Relaxed structures: RuCoAl2

In RuCoAl2, every Ru atom was replaced by Cu, Mo, Rh or Ir. Each began in the structure of RuCoAl2, and the atoms and the lattice relaxed within its symmetry.

MoCoAl2 (P4/mmm), relaxed in PBEsol (GPAW):
{"group": "P4/mmm", "cell": {"a": 2.747, "c": 6.972}, "sites": [["Al", "2g", 0, 0, 0.2897], ["Co", "1d", 0.5, 0.5, 0.5], ["Mo", "1c", 0.5, 0.5, 0]]}

RhCoAl2 (P4/mmm), spin-polarized, relaxed in PBEsol (GPAW):
{"group": "P4/mmm", "cell": {"a": 2.918, "c": 5.793}, "sites": [["Al", "2g", 0, 0, 0.2633], ["Co", "1d", 0.5, 0.5, 0.5], ["Rh", "1c", 0.5, 0.5, 0]]}
